Crystal record: Ge6SeTe5 (Cm)

The starting structure is that of GeTe (R3m), with 1/6 of the Te replaced by Se in one ordered arrangement.

Method
r2SCAN: meta-GGA DFT (VASP), gave the structure
PBEsol: plane-wave DFT (GPAW), relaxed for itself
PET-OMat-S: machine-learned potential, relaxed for itself
SCAN: meta-GGA DFT (VASP), relaxed for itself

Computing times, on virtual CPUs of a shared AMD EPYC server
Method | k-points | One run
r2SCAN (VASP) | 7×7×1 | not given
r2SCAN (GPAW) | 7×7×1 | 4.7 min on 8 CPUs
PBEsol (GPAW) | 7×7×1 | 2.3 min on 2 CPUs
SCAN (VASP) | 7×7×1 | not given
HSE06@PBE (GPAW) | 4×4×1 | 2.6 min on 2 CPUs
G0W0@PBE (VASP) | 3×3×1 | not given
PET-OMat-S | n/a | under 1 s on 1 CPU
One run is the wall time to compute the 12-atom cell from scratch, at fixed geometry with those k-points, plus any analysis of its bands, orbitals and charges, which differs between methods.

Spin-orbit coupling is left out of the properties listed below, though the crystal holds Te.

Properties
Band gap (eV): r2SCAN gives 0.59, PBEsol gives 0.44, SCAN gives 0.53
Formation energy (eV/atom): r2SCAN gives −0.052, PBEsol gives −0.124, PET-OMat-S gives −0.121, SCAN gives −0.065
Volume per atom (Å³): r2SCAN gives 27.29, PBEsol gives 25.39, PET-OMat-S gives 27.67, SCAN gives 26.13
Bulk modulus (GPa): PBEsol gives 45, PET-OMat-S gives 29
Harmonic-mean hole mass (m_e): r2SCAN gives 0.21
Shear modulus (GPa): PBEsol gives 33, PET-OMat-S gives 19

In r2SCAN the gap is indirect; the valence edge is mainly Te p and Ge s.

Stability
The polar vibrations of monochalcogenides of Ge, Sn or Pb are sensitive to the pseudopotential, the basis and, with a narrow gap or none, the k-mesh. Under one functional, two programs can differ on them by tens of cm⁻¹, and even on whether the cell is stable, so a difference between methods needn't come from the functional. At 0 K, local-orbital LDA in the program CP2K finds no imaginary vibration at the zone centre.

Structure
The crystal is monoclinic (Cm). Its primitive cell in extended XYZ format, in Å:
12
Lattice="-2.0751 3.8692 0.0587 2.0751 3.8692 0.0587 0 -0.6888 -20.4023" pbc="T T T"
Ge 0 6.954 -20.219
Ge 0 4.961 -3.315
Ge 0 2.271 -6.818
Ge 0 7.313 -10.203
Ge 0 4.617 -13.702
Ge 0 1.886 -16.822
Se 0 -0.126 -15.177
Te 0 2.809 -1.509
Te 0 0.124 -5.007
Te 0 5.169 -8.389
Te 0 2.478 -11.893
Te 0 4.81 -18.408